Relaxed structures: NbNi3

Biaxial strain was applied to NbNi3 in the (001) plane. Positive strain is tensile. The atoms and the rest of the lattice relaxed, so that the only stress is the imposed one.

NbNi3 (Pmmn), relaxed in r2SCAN (VASP):
{"group": "Pmmn", "origin": 2, "cell": {"a": 4.226, "b": 5.079, "c": 4.528}, "sites": [["Nb", "2b", 0.25, 0.75, 0.3496], ["Ni", "2a", 0.25, 0.25, 0.3154], ["Ni", "4e", 0.25, 0.501, 0.8423]]}

NbNi3 (Pmmn), -0.75% biaxial strain in the (001) plane, relaxed in PBEsol (VASP):
{"group": "Pmmn", "origin": 2, "cell": {"a": 4.163, "b": 5.005, "c": 4.524}, "sites": [["Nb", "2b", 0.25, 0.75, 0.3499], ["Ni", "2a", 0.25, 0.25, 0.3165], ["Ni", "4e", 0.25, 0.5012, 0.8422]]}

NbNi3 (Pmmn), +0.75% biaxial strain in the (001) plane, relaxed in PBEsol (VASP):
{"group": "Pmmn", "origin": 2, "cell": {"a": 4.225, "b": 5.081, "c": 4.463}, "sites": [["Nb", "2b", 0.25, 0.75, 0.3471], ["Ni", "2a", 0.25, 0.25, 0.3177], ["Ni", "4e", 0.25, 0.5004, 0.8398]]}

NbNi3 (Pmmn), +1.5% biaxial strain in the (001) plane, relaxed in PBEsol (VASP):
{"group": "Pmmn", "origin": 2, "cell": {"a": 4.257, "b": 5.118, "c": 4.435}, "sites": [["Nb", "2b", 0.25, 0.75, 0.3459], ["Ni", "2a", 0.25, 0.25, 0.3182], ["Ni", "4e", 0.25, 0.0001, 0.8387]]}

NbNi3 (Pmmn), +1.5% biaxial strain in the (001) plane, relaxed in r2SCAN (VASP):
{"group": "Pmmn", "origin": 2, "cell": {"a": 4.288, "b": 5.155, "c": 4.468}, "sites": [["Nb", "2b", 0.25, 0.75, 0.347], ["Ni", "2a", 0.25, 0.25, 0.3164], ["Ni", "4e", 0.25, 0, 0.8399]]}

NbNi3 (Pmmn), +1.5% biaxial strain in the (001) plane, other dimensions held, relaxed in PBEsol (VASP):
{"group": "Pmmn", "origin": 2, "cell": {"a": 4.257, "b": 5.118, "c": 4.493}, "sites": [["Nb", "2b", 0.25, 0.75, 0.3474], ["Ni", "2a", 0.25, 0.25, 0.3181], ["Ni", "4e", 0.25, 0.5003, 0.8395]]}
